Trigonal InAlPBi from first principles

This crystal was modelled from InAlPSb (R3m; itself made from InP by substitution) by replacing Sb by Bi.

The geometry is from PBEsol (420 eV cutoff) under symmetry constraints. Values from the machine-learned potential PET-MAD-S 1.6 and r2SCAN follow a separate relaxation.

Computing times, on virtual CPUs of a shared Intel Xeon (Granite Rapids) server
Method | k-points | One run
PBEsol | 9×9×9 | 68 s on 1 CPU
r2SCAN | 9×9×9 | 1.9 min on 1 CPU
HSE06 | 5×5×5 | 2.8 min on 1 CPU
PET-MAD-S 1.6 | n/a | under 1 s on 1 CPU
One run is the wall time to compute the 4-atom cell from scratch, at fixed geometry with those k-points, plus any analysis of its bands, orbitals and charges, which differs between methods.

A machine-learned potential finds that this structure, once disturbed, distorts and gains at least 81 meV per atom. The density of states is a broadened average over interpolated bands, and can be 20% or more from the value at the Fermi level itself. The formation energy's elemental references include orthorhombic P. The Fermi velocity is from interpolated bands, which at times puts it 10 to 20% too low.

{"space_group": "R3m (No. 160, hexagonal axes)", "abc_angstrom": [4.231, 4.231, 21.743], "angles": [90, 90, 120], "sites": [["Al", "3a", 0, 0, 0.9901], ["P", "3a", 0, 0, 0.6303], ["In", "3a", 0, 0, 0.513], ["Bi", "3a", 0, 0, 0.1166]]}

At 0 K, PET-MAD-S 1.6 finds no imaginary vibration in a supercell of 16 atoms.

Property | Method and value
Formation energy (eV/atom) | PBEsol gives 0.000, PET-MAD-S 1.6 gives −0.127
Volume per atom (Å³) | PBEsol gives 28.10, PET-MAD-S 1.6 gives 28.47, r2SCAN gives 28.54
Bulk modulus (GPa) | PET-MAD-S 1.6 gives 51
Density of states at E_F (states/eV per atom) | PBEsol gives 0.23, r2SCAN gives 0.13
Mean Fermi velocity (10⁵ m/s) | PBEsol gives 4.2

It has no band gap in PBEsol.